Computed properties of W2SnSeS4Te (Cm)

This crystal was built from W2SnS5Te (Cm; itself made from WS2 by substitution) by replacing 20% of the S by Se in an ordered pattern.

How was it computed?
r2SCAN+rVV10: meta-GGA DFT, gave the structure
HSE06: hybrid DFT, at the r2SCAN+rVV10 geometry
rVV10: plane-wave DFT, relaxed for itself

Computing times, on virtual CPUs of a shared Intel Xeon server
Method | k-points | One run
r2SCAN+rVV10 | 10×5×10 | 3.4 min on 4 CPUs
rVV10 | 10×5×10 | 5.2 min on 2 CPUs
HSE06 | 5×3×5 | 2.1 min on 2 CPUs
One run is the wall time to compute the 9-atom cell from scratch, at fixed geometry with those k-points, plus any analysis of its bands, orbitals and charges, which differs between methods.

Spin-orbit coupling is left out of the properties listed below, though the crystal holds Te and W. The formation energy's elemental references include the S8 molecule.

What does the calculation predict?
Band gap (eV): r2SCAN+rVV10 gives 0.41, HSE06 gives 0.76, rVV10 gives 0.10
Formation energy (eV/atom): r2SCAN+rVV10 gives −0.457, rVV10 gives −0.390
Volume per atom (Å³): r2SCAN+rVV10 gives 22.07, rVV10 gives 22.82
Harmonic-mean electron mass (m_e): r2SCAN+rVV10 gives 1.276
Harmonic-mean hole mass (m_e): r2SCAN+rVV10 gives 0.50

In r2SCAN+rVV10 the gap is indirect; the valence edge is mainly W d and S p; the conduction edge is mainly S p and W d.

What is known of its stability?
Its r2SCAN+rVV10 energy of mixing from W2SnS5Te and W2SnSe5Te in the Cm structure is +15 meV/atom.

Where are the atoms?
The crystal is monoclinic (Cm). Its primitive cell in POSCAR format:
W2SnSeS4Te
1.0
0 3.3611 0
-2.7914 0 6.7059
8.5463 -1.6805 0.6355
Se S Sn Te W
1 4 1 1 2
Direct
0.3915 0.0381 0.7829
0.5068 0.751 0.0136
0.032 0.3402 0.064
0.1465 0.0724 0.2931
0.85 0.4331 0.7
0.6405 0.3279 0.2809
0.7408 0.7248 0.4817
0.3624 0.6766 0.7248
0.992 0.9795 0.984

Sn has 4 S at 2.53 and 1 Te at 2.85 Å.